Monoclinic ZrSc3Ag4Ga4 from first principles

This crystal was modelled from ScAgGa (P63/mmc) by replacing 25% of the Sc by Zr in an ordered pattern.

We optimised the atoms and lattice with plane-wave r2SCAN, keeping the symmetry. For comparison we relaxed it with the hybrid HISS, PBEsol and the machine-learned potential PET-OMat-S.

Computing times, on virtual CPUs of a shared AMD EPYC server
Method | k-points | One run
r2SCAN | 8×8×8 | 2.6 min on 2 CPUs
PBEsol | 8×8×8 | 1.9 min on 2 CPUs
HISS | 8×8×8 | 93 s on 16 CPUs
PET-OMat-S | n/a | under 1 s on 1 CPU
One run is the wall time to compute the 12-atom cell from scratch, at fixed geometry with those k-points, plus any analysis of its bands, orbitals and charges, which differs between methods.

HISS tends to make a metal's bands too wide and its moments too large, so a GGA is often nearer to measurement. HISS is a doubly range-separated hybrid on PBE, with exact exchange only at middle range. The density of states is a broadened average over interpolated bands, and can be 20% or more from the value at the Fermi level itself.

Formation energy (eV/atom): r2SCAN gives −0.426, PBEsol gives −0.450, PET-OMat-S gives −0.402
Volume per atom (Å³): r2SCAN gives 18.40, HISS gives 18.56, PBEsol gives 17.86, PET-OMat-S gives 18.71
Bulk modulus (GPa): PBEsol gives 100, PET-OMat-S gives 84
Density of states within 0.4 eV of E_F (states/eV per atom): r2SCAN gives 0.62, HISS gives 0.46, PBEsol gives 0.67
Shear modulus (GPa): PBEsol gives 52, PET-OMat-S gives 41
Debye temperature from elasticity (K): PBEsol gives 339, PET-OMat-S gives 304

It has no band gap in r2SCAN, and the states at the Fermi level are mainly Sc d and Zr d. It has none in HISS either.

At 0 K, r2SCAN finds no imaginary vibration at the zone centre, though PET-OMat-S finds a vibration that is very soft or unstable.

Monoclinic, C2/m (No. 12), with a = 14.915 Å, b = 4.467 Å, c = 7.755 Å, β = 121.3°
Zr 2a (0, 0, 0)
Sc 2d (0, 1/2, 1/2), 4i (0.2470, 0, 0.242)
Ga 4i (0.3847, 0, 0.050), 4i (0.1279, 0, 0.460)
Ag 4i (0.1236, 0, 0.786), 4i (0.6252, 0, 0.295)